Relaxed structures: Hg2Zn3Se4Te

Biaxial strain was applied to Hg2Zn3Se4Te in the (0001) plane. Positive strain is tensile. Indices refer to the conventional cell of the ordered crystal (R3m). The atoms and the rest of the lattice relaxed, so that the only stress is the imposed one.

Hg2Zn3Se4Te (R3m), -1% biaxial strain in the (0001) plane, relaxed in r2SCAN (our DFT code):
{"group": "R3m", "cell": {"a": 4.167, "c": 52.303}, "sites": [["Hg", "3a", 0, 0, 0.2003], ["Hg", "3a", 0, 0, 0.7956], ["Se", "3a", 0, 0, 0.1499], ["Se", "3a", 0, 0, 0.3507], ["Se", "3a", 0, 0, 0.5543], ["Se", "3a", 0, 0, 0.745], ["Te", "3a", 0, 0, 0.9527], ["Zn", "3a", 0, 0, 0.003], ["Zn", "3a", 0, 0, 0.3977], ["Zn", "3a", 0, 0, 0.6008]]}

Hg2Zn3Se4Te (R3m), -1% biaxial strain in the (0001) plane, relaxed in PBEsol (our DFT code):
{"group": "R3m", "cell": {"a": 4.141, "c": 51.902}, "sites": [["Hg", "3a", 0, 0, 0.2042], ["Hg", "3a", 0, 0, 0.7998], ["Se", "3a", 0, 0, 0.2549], ["Se", "3a", 0, 0, 0.4459], ["Se", "3a", 0, 0, 0.6493], ["Se", "3a", 0, 0, 0.8501], ["Te", "3a", 0, 0, 0.0474], ["Zn", "3a", 0, 0, 0.3994], ["Zn", "3a", 0, 0, 0.6022], ["Zn", "3a", 0, 0, 0.9969]]}

Hg2Zn3Se4Te (R3m), -1% biaxial strain in the (0001) plane, relaxed in HSE06 (our DFT code):
{"group": "R3m", "cell": {"a": 4.185, "c": 52.343}, "sites": [["Hg", "3a", 0, 0, 0.2002], ["Hg", "3a", 0, 0, 0.7962], ["Se", "3a", 0, 0, 0.1498], ["Se", "3a", 0, 0, 0.3508], ["Se", "3a", 0, 0, 0.5535], ["Se", "3a", 0, 0, 0.7456], ["Te", "3a", 0, 0, 0.9524], ["Zn", "3a", 0, 0, 0.0031], ["Zn", "3a", 0, 0, 0.398], ["Zn", "3a", 0, 0, 0.6004]]}

Hg2Zn3Se4Te (R3m), -0.5% biaxial strain in the (0001) plane, relaxed in r2SCAN (our DFT code):
{"group": "R3m", "cell": {"a": 4.188, "c": 52.112}, "sites": [["Hg", "3a", 0, 0, 0.2004], ["Hg", "3a", 0, 0, 0.7958], ["Se", "3a", 0, 0, 0.1498], ["Se", "3a", 0, 0, 0.3506], ["Se", "3a", 0, 0, 0.5542], ["Se", "3a", 0, 0, 0.7449], ["Te", "3a", 0, 0, 0.9525], ["Zn", "3a", 0, 0, 0.0031], ["Zn", "3a", 0, 0, 0.3978], ["Zn", "3a", 0, 0, 0.6008]]}

Hg2Zn3Se4Te (R3m), -0.5% biaxial strain in the (0001) plane, relaxed in PBEsol (our DFT code):
{"group": "R3m", "cell": {"a": 4.161, "c": 51.694}, "sites": [["Hg", "3a", 0, 0, 0.2004], ["Hg", "3a", 0, 0, 0.796], ["Se", "3a", 0, 0, 0.1498], ["Se", "3a", 0, 0, 0.3506], ["Se", "3a", 0, 0, 0.5539], ["Se", "3a", 0, 0, 0.745], ["Te", "3a", 0, 0, 0.9525], ["Zn", "3a", 0, 0, 0.0032], ["Zn", "3a", 0, 0, 0.3979], ["Zn", "3a", 0, 0, 0.6007]]}

Hg2Zn3Se4Te (R3m), -0.5% biaxial strain in the (0001) plane, relaxed in HSE06 (our DFT code):
{"group": "R3m", "cell": {"a": 4.206, "c": 52.158}, "sites": [["Hg", "3a", 0, 0, 0.2036], ["Hg", "3a", 0, 0, 0.7996], ["Se", "3a", 0, 0, 0.2545], ["Se", "3a", 0, 0, 0.4466], ["Se", "3a", 0, 0, 0.6493], ["Se", "3a", 0, 0, 0.8503], ["Te", "3a", 0, 0, 0.0478], ["Zn", "3a", 0, 0, 0.3996], ["Zn", "3a", 0, 0, 0.6019], ["Zn", "3a", 0, 0, 0.9969]]}

Hg2Zn3Se4Te (R3m), +0.5% biaxial strain in the (0001) plane, relaxed in r2SCAN (our DFT code):
{"group": "R3m", "cell": {"a": 4.23, "c": 51.735}, "sites": [["Hg", "3a", 0, 0, 0.2038], ["Hg", "3a", 0, 0, 0.7993], ["Se", "3a", 0, 0, 0.2552], ["Se", "3a", 0, 0, 0.4462], ["Se", "3a", 0, 0, 0.6496], ["Se", "3a", 0, 0, 0.8504], ["Te", "3a", 0, 0, 0.0478], ["Zn", "3a", 0, 0, 0.3991], ["Zn", "3a", 0, 0, 0.602], ["Zn", "3a", 0, 0, 0.9968]]}

Hg2Zn3Se4Te (R3m), +0.5% biaxial strain in the (0001) plane, relaxed in PBEsol (our DFT code):
{"group": "R3m", "cell": {"a": 4.203, "c": 51.304}, "sites": [["Hg", "3a", 0, 0, 0.2036], ["Hg", "3a", 0, 0, 0.7993], ["Se", "3a", 0, 0, 0.2551], ["Se", "3a", 0, 0, 0.4464], ["Se", "3a", 0, 0, 0.6496], ["Se", "3a", 0, 0, 0.8504], ["Te", "3a", 0, 0, 0.0478], ["Zn", "3a", 0, 0, 0.3992], ["Zn", "3a", 0, 0, 0.6019], ["Zn", "3a", 0, 0, 0.9967]]}

Hg2Zn3Se4Te (R3m), +0.5% biaxial strain in the (0001) plane, relaxed in HSE06 (our DFT code):
{"group": "R3m", "cell": {"a": 4.248, "c": 51.795}, "sites": [["Hg", "3a", 0, 0, 0.2007], ["Hg", "3a", 0, 0, 0.7968], ["Se", "3a", 0, 0, 0.1495], ["Se", "3a", 0, 0, 0.3505], ["Se", "3a", 0, 0, 0.5531], ["Se", "3a", 0, 0, 0.7454], ["Te", "3a", 0, 0, 0.952], ["Zn", "3a", 0, 0, 0.0032], ["Zn", "3a", 0, 0, 0.3983], ["Zn", "3a", 0, 0, 0.6005]]}

Hg2Zn3Se4Te (R3m), +1% biaxial strain in the (0001) plane, relaxed in r2SCAN (our DFT code):
{"group": "R3m", "cell": {"a": 4.251, "c": 51.549}, "sites": [["Hg", "3a", 0, 0, 0.2036], ["Hg", "3a", 0, 0, 0.7991], ["Se", "3a", 0, 0, 0.2552], ["Se", "3a", 0, 0, 0.4463], ["Se", "3a", 0, 0, 0.6496], ["Se", "3a", 0, 0, 0.8505], ["Te", "3a", 0, 0, 0.0479], ["Zn", "3a", 0, 0, 0.399], ["Zn", "3a", 0, 0, 0.602], ["Zn", "3a", 0, 0, 0.9967]]}

Hg2Zn3Se4Te (R3m), +1% biaxial strain in the (0001) plane, relaxed in PBEsol (our DFT code):
{"group": "R3m", "cell": {"a": 4.224, "c": 51.113}, "sites": [["Hg", "3a", 0, 0, 0.2034], ["Hg", "3a", 0, 0, 0.7991], ["Se", "3a", 0, 0, 0.2551], ["Se", "3a", 0, 0, 0.4465], ["Se", "3a", 0, 0, 0.6497], ["Se", "3a", 0, 0, 0.8505], ["Te", "3a", 0, 0, 0.048], ["Zn", "3a", 0, 0, 0.3991], ["Zn", "3a", 0, 0, 0.6018], ["Zn", "3a", 0, 0, 0.9966]]}

Hg2Zn3Se4Te (R3m), +1% biaxial strain in the (0001) plane, relaxed in BEEF-vdW (VASP):
{"group": "R3m", "cell": {"a": 4.344, "c": 52.722}, "sites": [["Hg", "3a", 0, 0, 0.201], ["Hg", "3a", 0, 0, 0.7964], ["Se", "3a", 0, 0, 0.1496], ["Se", "3a", 0, 0, 0.3502], ["Se", "3a", 0, 0, 0.554], ["Se", "3a", 0, 0, 0.7446], ["Te", "3a", 0, 0, 0.9521], ["Zn", "3a", 0, 0, 0.0031], ["Zn", "3a", 0, 0, 0.3978], ["Zn", "3a", 0, 0, 0.6012]]}

Hg2Zn3Se4Te (R3m), +1% biaxial strain in the (0001) plane, relaxed in HSE06 (our DFT code):
{"group": "R3m", "cell": {"a": 4.269, "c": 51.618}, "sites": [["Hg", "3a", 0, 0, 0.203], ["Hg", "3a", 0, 0, 0.7992], ["Se", "3a", 0, 0, 0.2546], ["Se", "3a", 0, 0, 0.447], ["Se", "3a", 0, 0, 0.6495], ["Se", "3a", 0, 0, 0.8506], ["Te", "3a", 0, 0, 0.0482], ["Zn", "3a", 0, 0, 0.3994], ["Zn", "3a", 0, 0, 0.6016], ["Zn", "3a", 0, 0, 0.9967]]}

Hg2Zn3Se4Te (R3m), +1% biaxial strain in the (0001) plane, other dimensions held, relaxed in r2SCAN (our DFT code):
{"group": "R3m", "cell": {"a": 4.251, "c": 51.921}, "sites": [["Hg", "3a", 0, 0, 0.2036], ["Hg", "3a", 0, 0, 0.7992], ["Se", "3a", 0, 0, 0.2551], ["Se", "3a", 0, 0, 0.4462], ["Se", "3a", 0, 0, 0.6496], ["Se", "3a", 0, 0, 0.8504], ["Te", "3a", 0, 0, 0.0479], ["Zn", "3a", 0, 0, 0.3991], ["Zn", "3a", 0, 0, 0.6021], ["Zn", "3a", 0, 0, 0.9968]]}

Hg2Zn3Se4Te (R3m), +1% biaxial strain in the (0001) plane, other dimensions held, relaxed in PBEsol (our DFT code):
{"group": "R3m", "cell": {"a": 4.224, "c": 51.497}, "sites": [["Hg", "3a", 0, 0, 0.2035], ["Hg", "3a", 0, 0, 0.7992], ["Se", "3a", 0, 0, 0.255], ["Se", "3a", 0, 0, 0.4464], ["Se", "3a", 0, 0, 0.6496], ["Se", "3a", 0, 0, 0.8504], ["Te", "3a", 0, 0, 0.0479], ["Zn", "3a", 0, 0, 0.3992], ["Zn", "3a", 0, 0, 0.6019], ["Zn", "3a", 0, 0, 0.9967]]}

Hg2Zn3Se4Te (R3m), +1% biaxial strain in the (0001) plane, other dimensions held, relaxed in HSE06 (our DFT code):
{"group": "R3m", "cell": {"a": 4.269, "c": 51.978}, "sites": [["Hg", "3a", 0, 0, 0.2031], ["Hg", "3a", 0, 0, 0.7993], ["Se", "3a", 0, 0, 0.2545], ["Se", "3a", 0, 0, 0.447], ["Se", "3a", 0, 0, 0.6495], ["Se", "3a", 0, 0, 0.8505], ["Te", "3a", 0, 0, 0.0481], ["Zn", "3a", 0, 0, 0.3995], ["Zn", "3a", 0, 0, 0.6017], ["Zn", "3a", 0, 0, 0.9968]]}
